Tetragonal Y2HfP3 from first principles

Y2HfP3 was derived from Y2HfN3 (I4/mmm) by replacing N by P.

Structure relaxed by r2SCAN in our DFT code. Relaxed separately: PBEsol (our DFT code).

Computing times, on virtual CPUs of a shared AMD EPYC server
Method | k-points | One run
r2SCAN (our DFT code) | 9×9×9 | 50 s on 1 CPU
PBEsol (our DFT code) | 9×9×9 | 27 s on 1 CPU
revTPSS (VASP) | 9×9×9 | not given
rMS-RPBEl (VASP) | 9×9×9 | not given
HSE06 (our DFT code) | 7×7×7 | 35 s on 4 CPUs
HISS (our DFT code) | 7×7×7 | 45 s on 4 CPUs
One run is the wall time to compute the 6-atom cell from scratch, at fixed geometry with those k-points, plus any analysis of its bands, orbitals and charges, which differs between methods.

The formation energy's elemental references include orthorhombic P. The plasma energy is the unscreened one, from the bands' slopes on the Fermi surface, which was sampled on a fine grid of its own, and not on the k-mesh. It is not the plasmon's energy, which is shifted by transitions between bands. Among metals that have been measured, Drude fits to optical data mostly come within 10% of such values for simple and noble metals. They are up to about 40% lower for transition metals and their compounds, and lower still for strongly correlated ones. The mean over directions is a root mean square. Spin-orbit coupling can matter with Hf: in tests on metals with 5d elements, it lowered the plasma energy by 5% typically and 17% at most. The resistivity is only the part that phonons cause in a perfect, ordered crystal, by the Boltzmann equation with harmonic phonons and no thermal expansion. In tests, half of 74 compounds measured 1.1 to 2 times r2SCAN's value, or 1.2 to 2.1 times PBEsol's, in part from their defects. A quarter measured more, carbides often several times as much, and a few about a third less than was computed. Spin-orbit coupling is left out, and can matter with Hf: in tests with Ta, W, Re, Ir and Pt, leaving it out put the resistivity 4 to 36% low. The mean over directions is the inverse of the mean conductivity, and is near a polycrystal's value.

The crystal is tetragonal, I4/mmm (No. 139), with a = 3.905 Å, c = 16.480 Å. Its sites are P 2b (0, 0, 1/2), 4e (0, 0, 0.1603); Y 4e (0, 0, 0.3332); Hf 2a (0, 0, 0).

At 0 K, r2SCAN finds no imaginary vibration in a supercell of 384 atoms.

Method | Formation energy (eV/atom) | Volume per atom (Å³) | Resistivity from phonons at 300 K (mean over directions), in μΩ cm | Drude plasma energy (mean over directions), in eV
r2SCAN | −1.685 | 20.94 | 22.7 | 4.53
PBEsol | −1.539 | 20.21 | 19.9 | 4.52

It has no band gap in r2SCAN, and the states at the Fermi level are mainly Y d and Hf d. It has none in HSE06 or HISS either.